Crystal record: Cd4Hg4Se2TeS5 (Cm)

Cd4Hg4Se2TeS5 was derived from Cd2Zn2SeTe3 (P3m1; itself made from CdTe by substitution) by replacing Zn by Mg, then replacing Mg by Hg, then replacing 83.3% of the Te by S in an ordered pattern.

The geometry is from r2SCAN (VASP, 450 eV cutoff) under symmetry constraints. Single-point runs followed with the hybrid HSE06 (VASP).

Computing times, on virtual CPUs of a shared Intel Xeon server
Method | k-points | One run
r2SCAN (VASP) | 5×5×5 | not given
r2SCAN (GPAW) | 5×5×5 | 37 min on 8 CPUs
HSE06 (VASP) | 3×3×3 | not given
One run is the wall time to compute the 16-atom cell from scratch, at fixed geometry with those k-points, plus any analysis of its bands, orbitals and charges, which differs between methods.

Spin-orbit coupling is left out of the properties listed below, though the crystal holds Hg and Te. The formation energy's elemental references include the S8 molecule.

The crystal is monoclinic (Cm). Its primitive cell in POSCAR format:
Cd4Hg4Se2TeS5
1.0
-2.1447 3.7147 0
-6.409 -3.7002 -0.0028
4.2814 -0.0046 13.9903
Hg Se Cd Te S
4 2 4 1 5
Direct
0.1306 0.7773 0.2612
0.6273 0.3065 0.2545
0.3801 0.0563 0.7602
0.8749 0.5346 0.7498
0.841 0.169 0.6819
0.3446 0.6826 0.6891
0.4899 0.8218 0.9798
0.0017 0.3377 0.0033
0.7449 0.0825 0.4899
0.2494 0.5825 0.4988
0.591 0.9218 0.182
0.0939 0.4241 0.1879
0.2218 0.887 0.4435
0.72 0.393 0.44
0.4715 0.1449 0.943
0.9675 0.6283 0.935

Property | Method and value
Band gap (eV) | r2SCAN gives 0.02, HSE06 gives 0.51
Formation energy (eV/atom) | r2SCAN gives −0.468
Volume per atom (Å³) | r2SCAN gives 27.75

The r2SCAN gap is so narrow that the bands may be crossed or inverted.

At 0 K, the machine-learned potential SevenNet-0+D3(BJ) finds a vibration that is very soft or unstable. Its r2SCAN energy of mixing from Cd2Hg2SeTe3 and Cd2Hg2SeS3 in the P3m1 structure is +4 meV/atom.